Relaxed structures: TaMoS2Se2

In TaMoS2Se2, one Se atom in 8 (next to 3 Mo) was replaced by Cl, Sb or Te. All runs used one cell of 24 atoms, in which the atoms and the lattice relaxed.

Cl substituting for Se (next to 3 Mo) in TaMoS2Se2 (P3m1), 1 in 8, relaxed in PBE+D3(BJ) (GPAW):
{"group": "P3m1", "cell": {"a": 6.569, "c": 12.191}, "sites": [["Cl", "1a", 0, 0, 0.1268], ["Mo", "1c", "2/3", "1/3", 0.2596], ["Mo", "3d", 0.167, 0.3341, 0.2577], ["S", "1a", 0, 0, 0.3813], ["S", "1c", "2/3", "1/3", 0.6138], ["S", "3d", 0.0046, 0.5023, 0.3822], ["S", "3d", 0.1667, 0.3333, 0.6137], ["Se", "1c", "2/3", "1/3", 0.8837], ["Se", "3d", 0.1666, 0.3332, 0.8841], ["Se", "3d", 0.5006, 0.0012, 0.1195], ["Ta", "1a", 0, 0, 0.7408], ["Ta", "3d", 0.0005, 0.5002, 0.7408]]}

Sb substituting for Se (next to 3 Mo) in TaMoS2Se2 (P3m1), 1 in 8, relaxed in PBE+D3(BJ) (GPAW):
{"group": "P3m1", "cell": {"a": 6.605, "c": 12.282}, "sites": [["Mo", "1c", "2/3", "1/3", 0.2624], ["Mo", "3d", 0.1679, 0.3358, 0.2643], ["S", "1a", 0, 0, 0.3812], ["S", "1c", "2/3", "1/3", 0.6126], ["S", "3d", 0.1672, 0.3344, 0.613], ["S", "3d", 0.5009, 0.0019, 0.3842], ["Sb", "1a", 0, 0, 0.1027], ["Se", "1c", "2/3", "1/3", 0.8818], ["Se", "3d", 0.0008, 0.5004, 0.1261], ["Se", "3d", 0.1662, 0.3324, 0.8804], ["Ta", "1a", 0, 0, 0.7381], ["Ta", "3d", 0.5008, 0.0016, 0.7391]]}

Te substituting for Se (next to 3 Mo) in TaMoS2Se2 (P3m1), 1 in 8, relaxed in PBE+D3(BJ) (GPAW):
{"group": "P3m1", "cell": {"a": 6.604, "c": 12.433}, "sites": [["Mo", "1c", "2/3", "1/3", 0.2626], ["Mo", "3d", 0.1686, 0.3371, 0.2636], ["S", "1a", 0, 0, 0.3812], ["S", "1c", "2/3", "1/3", 0.613], ["S", "3d", 0.1669, 0.3338, 0.6142], ["S", "3d", 0.5008, 0.0015, 0.3838], ["Se", "1c", "2/3", "1/3", 0.8795], ["Se", "3d", 0.0003, 0.5002, 0.1276], ["Se", "3d", 0.1673, 0.3345, 0.8779], ["Ta", "1a", 0, 0, 0.7381], ["Ta", "3d", 0.5012, 0.0025, 0.7378], ["Te", "1a", 0, 0, 0.111]]}
